Tetragonal Cs2RbTaO8 from first principles

This crystal was built from Rb3TaO8 (I-42m) by replacing 66.7% of the Rb by Cs in an ordered pattern.

LDA: plane-wave DFT (our DFT code), gave the structure
PBE0@PBE: hybrid DFT (GPAW), at the LDA geometry
MACE-MPA-0: machine-learned potential, relaxed for itself

Computing times, on virtual CPUs of a shared Intel Xeon (Granite Rapids) server
Method | k-points | One run
LDA (our DFT code) | 5×5×5 | 56 s on 1 CPU
PBE0@PBE (GPAW) | 3×3×3 | not given
MACE-MPA-0 | n/a | under 1 s on 1 CPU
One run is the wall time to compute the 12-atom cell from scratch, at fixed geometry with those k-points, plus any analysis of its bands, orbitals and charges, which differs between methods.

In LDA, the conduction edge lies off the points of symmetry and was only roughly located, which at times puts the electron mass 10% or more off.

data_Cs2RbTaO8
_symmetry_space_group_name_H-M 'I-42m'
_symmetry_Int_Tables_number 121
_cell_length_a 7.205
_cell_length_b 7.205
_cell_length_c 7.695
_cell_angle_alpha 90
_cell_angle_beta 90
_cell_angle_gamma 90
loop_
_atom_site_label
_atom_site_fract_x
_atom_site_fract_y
_atom_site_fract_z
O1 0.2003 0.7997 0.0235
O2 0.369 0.369 0.309
Rb1 0 0 0.5
Cs1 0 0.5 0.25
Ta1 0 0 0

Rb has 8 O at 2.73 to 3.06 Å; Ta has 8 O at 1.99 to 2.05 Å.

Property | LDA | PBE0@PBE | MACE-MPA-0
Band gap (eV) | 3.44 | 6.70 | n/a
Formation energy (eV/atom) | −1.719 | n/a | −1.609
Volume per atom (Å³) | 16.65 | n/a | 19.55
Bulk modulus (GPa) | 40 | n/a | 34
Harmonic-mean electron mass (m_e) | 1.199 | n/a | n/a
Shear modulus (GPa) | 13 | n/a | 14
Debye temperature from elasticity (K) | 202 | n/a | 216

In LDA the gap is indirect; the valence edge is mainly O p; the conduction edge is mainly O p.

At 0 K, LDA finds no imaginary vibration at the zone centre. Its LDA energy of mixing from Rb3TaO8 and Cs3TaO8 in the I-42m structure is +8 meV/atom.